Relaxed structures: In3GaAs2Sb2

Biaxial strain was applied to In3GaAs2Sb2 in the (001) plane. Positive strain is tensile. Indices refer to the conventional cell of the ordered crystal (Fmm2). On the tetragonal axes of the simpler crystal in which In and Ga aren't told apart, (001) is of the type {001}. The atoms and the rest of the lattice relaxed, so that the only stress is the imposed one.

In3GaAs2Sb2 (Fmm2), relaxed in PBEsol (GPAW):
{"group": "Fmm2", "cell": {"a": 8.731, "b": 8.776, "c": 12.386}, "sites": [["As", "8d", 0.2392, 0, 0.996], ["Ga", "4a", 0, 0, 0.8838], ["In", "4a", 0, 0, 0.3818], ["In", "8b", 0.25, 0.25, 0.1164], ["Sb", "8c", 0, 0.2382, 0.7548]]}

In3GaAs2Sb2 (Fmm2), relaxed in LDA (CP2K):
{"group": "Fmm2", "cell": {"a": 8.677, "b": 8.725, "c": 12.303}, "sites": [["As", "8d", 0.2383, 0, 0.5043], ["Ga", "4a", 0, 0, 0.6162], ["In", "4a", 0, 0, 0.1183], ["In", "8b", 0.25, 0.25, 0.3835], ["Sb", "8c", 0, 0.2376, 0.7449]]}

In3GaAs2Sb2 (Fmm2), -1.5% biaxial strain in the (001) plane, relaxed in PBEsol (GPAW):
{"group": "Fmm2", "cell": {"a": 8.6, "b": 8.644, "c": 12.582}, "sites": [["As", "8d", 0.2391, 0, 0.996], ["Ga", "4a", 0, 0, 0.8836], ["In", "4a", 0, 0, 0.3819], ["In", "8b", 0.25, 0.25, 0.1164], ["Sb", "8c", 0, 0.2381, 0.7548]]}

In3GaAs2Sb2 (Fmm2), -1.5% biaxial strain in the (001) plane, relaxed in LDA (CP2K):
{"group": "Fmm2", "cell": {"a": 8.547, "b": 8.595, "c": 12.495}, "sites": [["As", "8d", 0.2381, 0, 0.0043], ["Ga", "4a", 0, 0, 0.1163], ["In", "4a", 0, 0, 0.6182], ["In", "8b", 0.25, 0.25, 0.3835], ["Sb", "8c", 0, 0.2376, 0.2449]]}

In3GaAs2Sb2 (Fmm2), -0.75% biaxial strain in the (001) plane, relaxed in PBEsol (GPAW):
{"group": "Fmm2", "cell": {"a": 8.665, "b": 8.71, "c": 12.485}, "sites": [["As", "8d", 0.2392, 0, 0.504], ["Ga", "4a", 0, 0, 0.6163], ["In", "4a", 0, 0, 0.1182], ["In", "8b", 0.25, 0.25, 0.3836], ["Sb", "8c", 0, 0.2382, 0.7452]]}

In3GaAs2Sb2 (Fmm2), -0.75% biaxial strain in the (001) plane, relaxed in LDA (CP2K):
{"group": "Fmm2", "cell": {"a": 8.612, "b": 8.66, "c": 12.4}, "sites": [["As", "8d", 0.2382, 0, 0.0043], ["Ga", "4a", 0, 0, 0.1162], ["In", "4a", 0, 0, 0.6183], ["In", "8b", 0.25, 0.25, 0.3835], ["Sb", "8c", 0, 0.2376, 0.2449]]}

In3GaAs2Sb2 (Fmm2), +0.75% biaxial strain in the (001) plane, relaxed in PBEsol (GPAW):
{"group": "Fmm2", "cell": {"a": 8.796, "b": 8.842, "c": 12.286}, "sites": [["As", "8d", 0.2392, 0, 0.996], ["Ga", "4a", 0, 0, 0.8838], ["In", "4a", 0, 0, 0.3818], ["In", "8b", 0.25, 0.25, 0.1163], ["Sb", "8c", 0, 0.2382, 0.7549]]}

In3GaAs2Sb2 (Fmm2), +0.75% biaxial strain in the (001) plane, relaxed in LDA (CP2K):
{"group": "Fmm2", "cell": {"a": 8.742, "b": 8.791, "c": 12.204}, "sites": [["As", "8d", 0.2383, 0, 0.0043], ["Ga", "4a", 0, 0, 0.1161], ["In", "4a", 0, 0, 0.6184], ["In", "8b", 0.25, 0.25, 0.3836], ["Sb", "8c", 0, 0.2377, 0.2449]]}

In3GaAs2Sb2 (Fmm2), +1.5% biaxial strain in the (001) plane, relaxed in PBEsol (GPAW):
{"group": "Fmm2", "cell": {"a": 8.862, "b": 8.907, "c": 12.179}, "sites": [["As", "8d", 0.2392, 0, 0.004], ["Ga", "4a", 0, 0, 0.116], ["In", "4a", 0, 0, 0.6183], ["In", "8b", 0.25, 0.25, 0.3837], ["Sb", "8c", 0, 0.2383, 0.2452]]}

In3GaAs2Sb2 (Fmm2), +1.5% biaxial strain in the (001) plane, relaxed in LDA (CP2K):
{"group": "Fmm2", "cell": {"a": 8.807, "b": 8.856, "c": 12.101}, "sites": [["As", "8d", 0.2384, 0, 0.0043], ["Ga", "4a", 0, 0, 0.116], ["In", "4a", 0, 0, 0.6184], ["In", "8b", 0.25, 0.25, 0.3836], ["Sb", "8c", 0, 0.2377, 0.2449]]}

In3GaAs2Sb2 (Fmm2), +1.5% biaxial strain in the (001) plane, other dimensions held, relaxed in PBEsol (GPAW):
{"group": "Fmm2", "cell": {"a": 8.862, "b": 8.907, "c": 12.386}, "sites": [["As", "8d", 0.2392, 0, 0.0039], ["Ga", "4a", 0, 0, 0.1163], ["In", "4a", 0, 0, 0.6184], ["In", "8b", 0.25, 0.25, 0.3836], ["Sb", "8c", 0, 0.2383, 0.2452]]}

In3GaAs2Sb2 (Fmm2), +1.5% biaxial strain in the (001) plane, other dimensions held, relaxed in LDA (CP2K):
{"group": "Fmm2", "cell": {"a": 8.807, "b": 8.856, "c": 12.304}, "sites": [["As", "8d", 0.2384, 0, 0.0042], ["Ga", "4a", 0, 0, 0.1162], ["In", "4a", 0, 0, 0.6185], ["In", "8b", 0.25, 0.25, 0.3835], ["Sb", "8c", 0, 0.2378, 0.245]]}
